Relaxed structures: In4S5Se

A uniaxial stress strained In4S5Se along [100]. Positive strain is tensile. Indices refer to the conventional cell of the ordered crystal (C2). On the hexagonal axes of the simpler crystal in which S and Se aren't told apart, [100] is of the type <10-10>. The atoms and the rest of the lattice relaxed, so that the only stress is the imposed one.

In4S5Se (C2), relaxed in LDA:
{"group": "C2", "cell": {"a": 11.406, "b": 6.56, "c": 7.043, "beta": 123.62}, "sites": [["In", "4c", 0.1041, 0.2472, 0.8209], ["In", "4c", 0.1112, 0.7559, 0.3131], ["S", "2a", 0, 0.4519, 0], ["S", "4c", 0.1473, 0.0999, 0.5023], ["S", "4c", 0.1483, 0.8957, 0.9979], ["Se", "2b", 0, 0.551, 0.5]]}

In4S5Se (C2), -0.5% uniaxial strain along [100], relaxed in LDA:
{"group": "C2", "cell": {"a": 11.348, "b": 6.577, "c": 7.041, "beta": 123.48}, "sites": [["In", "4c", 0.1036, 0.2468, 0.8207], ["In", "4c", 0.1107, 0.7563, 0.313], ["S", "2a", 0, 0.4521, 0], ["S", "4c", 0.1474, 0.0997, 0.5026], ["S", "4c", 0.1485, 0.8959, 0.9982], ["Se", "2b", 0, 0.5505, 0.5]]}

In4S5Se (C2), +0.5% uniaxial strain along [100], relaxed in LDA:
{"group": "C2", "cell": {"a": 11.462, "b": 6.543, "c": 7.047, "beta": 123.75}, "sites": [["In", "4c", 0.1046, 0.2476, 0.8211], ["In", "4c", 0.1117, 0.7554, 0.3132], ["S", "2a", 0, 0.4517, 0], ["S", "4c", 0.1472, 0.1, 0.5021], ["S", "4c", 0.1482, 0.8954, 0.9976], ["Se", "2b", 0, 0.5515, 0.5]]}

In4S5Se (C2), +1% uniaxial strain along [100], relaxed in LDA:
{"group": "C2", "cell": {"a": 11.519, "b": 6.526, "c": 7.05, "beta": 123.88}, "sites": [["In", "4c", 0.1051, 0.248, 0.8213], ["In", "4c", 0.1122, 0.7549, 0.3133], ["S", "2a", 0, 0.4515, 0], ["S", "4c", 0.1471, 0.1002, 0.5018], ["S", "4c", 0.1481, 0.8952, 0.9974], ["Se", "2b", 0, 0.552, 0.5]]}

In4S5Se (C2), +1% uniaxial strain along [100], relaxed in r2SCAN:
{"group": "C2", "cell": {"a": 11.663, "b": 6.613, "c": 7.155, "beta": 123.77}, "sites": [["In", "4c", 0.1038, 0.2481, 0.8174], ["In", "4c", 0.1108, 0.7546, 0.3098], ["S", "2a", 0, 0.449, 0], ["S", "4c", 0.1486, 0.0986, 0.5014], ["S", "4c", 0.1494, 0.8972, 0.9981], ["Se", "2b", 0, 0.5539, 0.5]]}

In4S5Se (C2), +1% uniaxial strain along [100], other dimensions held, relaxed in LDA:
{"group": "C2", "cell": {"a": 11.519, "b": 6.56, "c": 7.065, "beta": 123.88}, "sites": [["In", "4c", 0.1046, 0.2477, 0.821], ["In", "4c", 0.1118, 0.7552, 0.3131], ["S", "2a", 0, 0.4517, 0], ["S", "4c", 0.1472, 0.1, 0.502], ["S", "4c", 0.1482, 0.8955, 0.9977], ["Se", "2b", 0, 0.5515, 0.5]]}
